Relaxed structures: AgCu

Superlattices of AgCu and AgNi were built with (001) interfaces. Each has n planes of Cu and then n of Ni, and n was varied. Indices refer to the conventional cell of the ordered crystal (Cmmm). On the tetragonal axes of the simpler crystal in which Cu and Ag aren't told apart, (001) is of the type {100}. Each stands free: its atoms and lattice relaxed, so the two kinds of layer share one in-plane lattice. The two pure crystals are given unstrained, in the same structure.

AgCu (Cmmm), relaxed in PBEsol (VASP):
{"group": "Cmmm", "cell": {"a": 5.659, "b": 14.206, "c": 2.797}, "sites": [["Ag", "4f", 0.25, 0.25, 0.5], ["Ag", "4i", 0, 0.3921, 0], ["Cu", "4h", 0.2138, 0, 0.5], ["Cu", "4i", 0, 0.1193, 0]]}

AgCu (Cmmm), relaxed in WC (SIESTA):
{"group": "Cmmm", "cell": {"a": 5.705, "b": 14.135, "c": 2.81}, "sites": [["Ag", "4f", 0.25, 0.25, 0.5], ["Ag", "4i", 0, 0.3927, 0], ["Cu", "4h", 0.2123, 0, 0.5], ["Cu", "4i", 0, 0.1186, 0]]}

Ag2CuNi (Cmmm), 1 + 1 superlattice, relaxed in WC (SIESTA):
{"group": "Cmmm", "cell": {"a": 5.724, "b": 13.867, "c": 2.796}, "sites": [["Ag", "4f", 0.25, 0.25, 0.5], ["Ag", "4i", 0, 0.3929, 0], ["Cu", "4h", 0.2098, 0, 0.5], ["Ni", "4i", 0, 0.118, 0]]}

Ag2CuNi (Cmm2), 2 + 2 superlattice, relaxed in WC (SIESTA):
{"group": "Cmm2", "cell": {"a": 5.674, "b": 14.108, "c": 5.553}, "sites": [["Ag", "4c", 0.25, 0.25, 0.2486], ["Ag", "4c", 0.25, 0.25, 0.7508], ["Ag", "4e", 0, 0.393, 0.9987], ["Ag", "4e", 0, 0.3937, 0.5011], ["Cu", "4d", 0.2118, 0, 0.2488], ["Cu", "4e", 0, 0.1182, 0.5027], ["Ni", "4d", 0.2072, 0, 0.7537], ["Ni", "4e", 0, 0.1166, 0.9955]]}

AgNi (Cmmm), spin-polarized, relaxed in PBEsol (VASP):
{"group": "Cmmm", "cell": {"a": 5.608, "b": 14.168, "c": 2.72}, "sites": [["Ag", "4f", 0.25, 0.25, 0.5], ["Ag", "4i", 0, 0.3936, 0], ["Ni", "4h", 0.2059, 0, 0.5], ["Ni", "4i", 0, 0.1161, 0]]}

AgNi (Cmmm), spin-polarized, relaxed in WC (SIESTA):
{"group": "Cmmm", "cell": {"a": 5.643, "b": 14.155, "c": 2.74}, "sites": [["Ag", "4f", 0.25, 0.25, 0.5], ["Ag", "4i", 0, 0.3939, 0], ["Ni", "4h", 0.2058, 0, 0.5], ["Ni", "4i", 0, 0.115, 0]]}
